Relaxed structures: TlHCl2

In TlHCl2, one Tl atom in 8 was replaced by Mg, In or Pb. All runs used one cell of 32 atoms, in which the atoms and the lattice relaxed.

TlHCl2 (P21/m), relaxed in r2SCAN+rVV10 (our DFT code):
{"group": "P2_1/m", "cell": {"a": 4.74, "b": 4.497, "c": 9.376, "beta": 98.33}, "sites": [["Cl", "2e", 0.2557, 0.25, 0.0554], ["Cl", "2e", 0.2676, 0.75, 0.6473], ["H", "2e", 0.4895, 0.25, 0.1518], ["Tl", "2e", 0.1875, 0.75, 0.3178]]}

TlHCl2 (P21/m), relaxed in rVV10 (our DFT code):
{"group": "P2_1/m", "cell": {"a": 4.74, "b": 4.512, "c": 9.542, "beta": 98.11}, "sites": [["Cl", "2e", 0.2544, 0.25, 0.0552], ["Cl", "2e", 0.2717, 0.75, 0.647], ["H", "2e", 0.4895, 0.25, 0.1497], ["Tl", "2e", 0.1885, 0.75, 0.3198]]}

TlHCl2 (P21/m), relaxed in vdW-DF (SIESTA) (doubtful: it relaxed to a cell whose proportions differ from the given one's by over 8%):
{"group": "P2_1/m", "cell": {"a": 4.821, "b": 4.702, "c": 10.414, "beta": 99.47}, "sites": [["Cl", "2e", 0.257, 0.25, 0.0718], ["Cl", "2e", 0.2809, 0.75, 0.6392], ["H", "2e", 0.4823, 0.25, 0.1683], ["Tl", "2e", 0.1757, 0.75, 0.326]]}

In substituting for Tl in TlHCl2 (P21/m), 1 in 8, relaxed in r2SCAN+rVV10 (our DFT code):
32
Lattice="-9.507 0 0.8257 2.17 0 9.0018 -4.7535 9.0084 0.4128" pbc="T T T"
Cl -1.122 1.108 0.559
Cl -5.861 1.128 0.98
Cl -5.861 5.628 0.98
Cl -10.629 5.648 1.385
H -2.013 1.135 1.54
H -6.774 1.157 1.938
H -6.774 5.6 1.938
H -11.52 5.622 2.366
Tl -4.908 3.378 3.331
Tl -4.995 7.895 3.336
Cl -2.771 1.073 3.457
Cl -2.771 5.683 3.457
Tl -9.748 7.87 3.749
In -9.618 3.378 3.824
Cl -7.518 1.175 3.868
Cl -7.518 5.581 3.868
Cl -4.59 3.378 6.37
Cl -4.59 7.891 6.378
Tl -2.369 1.118 6.474
Tl -2.369 5.638 6.474
Cl -9.325 3.378 6.739
Cl -9.343 7.874 6.791
Tl -7.1 1.117 6.907
Tl -7.1 5.639 6.907
H -0.543 3.378 7.907
H -5.338 3.378 8.289
H -5.328 7.891 8.302
H -10.082 7.874 8.715
Cl -1.483 3.378 8.83
Cl -6.246 3.378 9.254
Cl -6.245 7.872 9.259
Cl -10.998 7.893 9.672

In substituting for Tl in TlHCl2 (P21/m), 1 in 8, relaxed in rVV10 (our DFT code):
32
Lattice="-9.4178 0 0.8217 2.1807 0 9.3151 -4.7089 9.0373 0.4108" pbc="T T T"
Cl -1.09 1.108 0.622
Cl -5.784 1.143 1.033
Cl -5.784 5.635 1.033
Cl -10.507 5.67 1.443
H -1.975 1.136 1.614
H -6.69 1.151 2.005
H -6.69 5.627 2.005
H -11.393 5.642 2.435
Tl -4.869 3.389 3.467
Tl -4.906 7.906 3.464
Cl -2.658 1.114 3.603
Cl -2.658 5.664 3.603
In -9.56 3.389 3.921
Tl -9.615 7.909 3.875
Cl -7.38 1.152 4.001
Cl -7.38 5.626 4.001
Cl -4.579 3.389 6.544
Cl -4.582 7.912 6.544
Tl -2.343 1.124 6.672
Tl -2.343 5.654 6.672
Cl -9.289 3.389 6.914
Cl -9.29 7.904 6.955
Tl -7.039 1.126 7.079
Tl -7.039 5.652 7.079
H -0.534 3.389 8.116
H -5.27 3.389 8.535
H -5.26 7.909 8.54
H -9.969 7.906 8.95
Cl -1.439 3.389 9.087
Cl -6.175 3.389 9.51
Cl -6.166 7.893 9.514
Cl -10.875 7.922 9.925

In substituting for Tl in TlHCl2 (P21/m), 1 in 8, relaxed in vdW-DF (SIESTA) (doubtful: it relaxed to a cell whose proportions differ from the given one's by over 8%):
32
Lattice="-9.602 0 0.6664 2.4421 0 10.1484 -4.801 9.4047 0.3332" pbc="T T T"
Cl -1.076 1.138 0.815
Cl -5.849 1.197 1.145
Cl -5.849 5.857 1.145
Cl -10.678 5.916 1.481
H -1.908 1.171 1.88
H -6.705 1.2 2.193
H -6.705 5.853 2.193
H -11.51 5.883 2.547
Tl -4.815 3.527 3.706
Tl -4.851 8.229 3.696
Cl -2.568 1.159 3.921
Cl -2.568 5.894 3.921
Tl -9.652 8.229 4.029
In -9.597 3.527 4.084
Cl -7.378 1.195 4.235
Cl -7.378 5.858 4.235
Cl -4.593 3.527 6.919
Cl -4.596 8.232 6.909
Tl -2.318 1.171 7.119
Tl -2.318 5.883 7.119
Cl -9.392 3.527 7.199
Cl -9.397 8.227 7.242
Tl -7.108 1.171 7.443
Tl -7.108 5.883 7.443
H -0.428 3.527 8.601
H -5.261 8.224 8.943
H -5.276 3.527 8.953
H -10.062 8.234 9.276
Cl -1.274 3.527 9.653
Cl -6.134 3.527 9.999
Cl -6.11 8.206 9.995
Cl -10.912 8.252 10.329

Pb substituting for Tl in TlHCl2 (P21/m), 1 in 8, relaxed in r2SCAN+rVV10 (our DFT code):
32
Lattice="-7.6012 0 0.5481 2.0788 0 10.2224 -3.8006 9.9511 0.274" pbc="T T T"
Cl -0.69 1.396 0.975
Cl -4.559 1.177 1.228
Cl -4.559 6.287 1.228
Cl -8.292 6.067 1.523
H -1.4 1.306 2.084
H -5.326 1.239 2.289
H -5.326 6.224 2.289
H -9.001 6.157 2.632
Tl -3.832 3.732 3.495
Tl -3.818 8.693 3.654
Tl -7.619 8.721 3.928
Cl -1.898 1.337 4.087
Cl -1.898 6.126 4.087
Pb -7.631 3.732 4.154
Cl -5.871 1.374 4.346
Cl -5.871 6.089 4.346
Cl -3.673 3.732 6.569
Cl -3.633 8.667 6.607
Cl -7.467 3.732 6.781
Cl -7.433 8.748 6.881
Tl -1.768 1.282 7.2
Tl -1.768 6.181 7.2
Tl -5.587 1.163 7.418
Tl -5.587 6.301 7.418
H -4.241 3.732 8.371
H -4.073 8.718 8.634
H -7.873 8.696 8.908
H 0.386 3.732 9.318
Cl -4.708 3.732 9.644
Cl -0.877 3.732 9.598
Cl -4.737 8.751 9.772
Cl -8.538 8.664 10.046

Pb substituting for Tl in TlHCl2 (P21/m), 1 in 8, relaxed in rVV10 (our DFT code):
32
Lattice="-7.8862 0 0.6509 2.0041 0 10.0231 -3.9431 9.965 0.3254" pbc="T T T"
Cl -0.767 1.291 0.862
Cl -4.778 1.256 1.152
Cl -4.778 6.217 1.152
Cl -8.653 6.183 1.513
H -1.52 1.255 1.955
H -5.612 1.279 2.176
H -5.612 6.194 2.176
H -9.406 6.219 2.606
Tl -4.069 3.737 3.554
Tl -4.054 8.665 3.636
Cl -2.035 1.342 3.976
Cl -2.035 6.132 3.976
Tl -7.997 8.774 3.962
Pb -8.014 3.737 4.138
Cl -6.197 1.369 4.261
Cl -6.197 6.105 4.261
Cl -3.807 8.666 6.64
Cl -3.838 3.737 6.661
Cl -7.789 3.737 6.811
Cl -7.75 8.772 6.965
Tl -1.854 1.281 7.135
Tl -1.854 6.193 7.135
Tl -5.84 1.164 7.374
Tl -5.84 6.31 7.374
H -4.536 3.737 8.477
H -4.294 8.722 8.7
H -8.237 8.717 9.025
H 0.277 3.737 9.177
Cl -0.979 3.737 9.533
Cl -5.132 3.737 9.697
Cl -5.03 8.75 9.802
Cl -8.973 8.689 10.128
